Relaxed structures: TaVO4

The amount of Cl in TaVO4 was varied, by putting it in place of one O atom (next to 1 Ta and 2 V) in cells of 24, 12 and 6 atoms. In each cell the atoms and the lattice relaxed.

Cl substituting for O (next to 1 Ta and 2 V) in TaVO4 (Cmmm), 6.25% Cl, spin-polarized, relaxed in PBEsol:
{"group": "Imm2", "cell": {"a": 6.627, "b": 12.067, "c": 6.786}, "sites": [["Cl", "2a", 0, 0, 0.7962], ["O", "2a", 0, 0, 0.1685], ["O", "2b", 0, 0.5, 0.2068], ["O", "2b", 0, 0.5, 0.8031], ["O", "4d", 0, 0.2529, 0.8022], ["O", "4d", 0, 0.2622, 0.2116], ["O", "8e", 0.1953, 0.1234, 0.4863], ["O", "8e", 0.1992, 0.3738, 0.5116], ["Ta", "2a", 0, 0, 0.4397], ["Ta", "2b", 0, 0.5, 0.5045], ["Ta", "4d", 0, 0.2508, 0.5109], ["V", "4d", 0, 0.1488, 0.0164], ["V", "4d", 0, 0.3785, 0.0035]]}

Cl substituting for O (next to 1 Ta and 2 V) in TaVO4 (Cmmm), 12.5% Cl, spin-polarized, relaxed in PBEsol (doubtful: the cells may differ in a second way, such as a distortion that only some of them made, so their differences needn't come from the stated change):
12
Lattice="3.5675 3.2576 2.9945 -3.5675 -3.2576 2.9945 3.5675 -3.2576 2.9945" pbc="T T T"
O 1.334 0 1.497
O 0.011 -1.953 3.016
V 0.092 0 3.352
Ta -0.398 -3.258 4.492
Cl 2.156 -3.258 4.492
O 1.614 0 4.492
Ta 3.683 0 4.492
V 0.092 0 5.632
O 0.011 -4.562 5.967
O 0.011 -1.953 5.967
O 3.578 -1.304 6.011
O 2.086 -3.258 7.486

Cl substituting for O (next to 1 Ta and 2 V) in TaVO4 (Cmmm), 25% Cl, spin-polarized, relaxed in PBEsol:
6
Lattice="0 0 -3.0457 -3.8599 -3.3012 0 -3.8599 3.3012 0" pbc="T T T"
O -6.095 0 -1.523
Ta -4.203 0 -1.523
Cl -1.557 0 -1.523
O -3.864 -1.284 0
V -7.437 0 0
O -3.864 1.284 0
